Sn4Si4C5Ge3 (P3m1)

The starting structure is that of SiC (P6_3mc), with 3/8 of the C replaced by Ge and 1/2 of the Si replaced by Sn in one ordered arrangement.

Structure relaxed by rev-vdW-DF2 in the program Quantum ESPRESSO.

Computing times, on virtual CPUs of a shared server
Method | k-points | One run
rev-vdW-DF2 (Quantum ESPRESSO) | 11×11×1 | 4.4 min on 8 CPUs
r2SCAN (VASP) | 11×11×1 | not given
One run is the wall time to compute the 16-atom cell from scratch, at fixed geometry with those k-points, plus any analysis of its bands, orbitals and charges, which differs between methods.

A machine-learned potential finds that this structure, once disturbed, distorts and gains at least 46 meV per atom. The density of states is a broadened average over interpolated bands, and can be 20% or more from the value at the Fermi level itself. The formation energy's elemental references include diamond-cubic C.

The crystal is trigonal (P3m1). Its primitive cell in POSCAR format:
Sn4Si4C5Ge3
1.0
3.2798 0 0
-1.6399 2.8404 0
0 0 29.0936
C Si Ge Sn
5 4 3 4
Direct
0.6667 0.3333 0.0278
0.3333 0.6667 0.7489
0.6667 0.3333 0.644
0.3333 0.6667 0.941
0.6667 0.3333 0.8555
0.3333 0.6667 0.0489
0.6667 0.3333 0.5807
0.3333 0.6667 0.8757
0.6667 0.3333 0.9623
0.3333 0.6667 0.1338
0.3333 0.6667 0.5271
0.6667 0.3333 0.3241
0.6667 0.3333 0.2201
0.3333 0.6667 0.4055
0.3333 0.6667 0.675
0.6667 0.3333 0.7795

In rev-vdW-DF2 it is unstable against its elements.

Property | rev-vdW-DF2
Formation energy (eV/atom) | 0.348
Volume per atom (Å³) | 16.94
Density of states within 0.4 eV of E_F (states/eV per atom) | 0.19

It has no band gap in rev-vdW-DF2, and the states at the Fermi level are mainly Ge p and Sn p.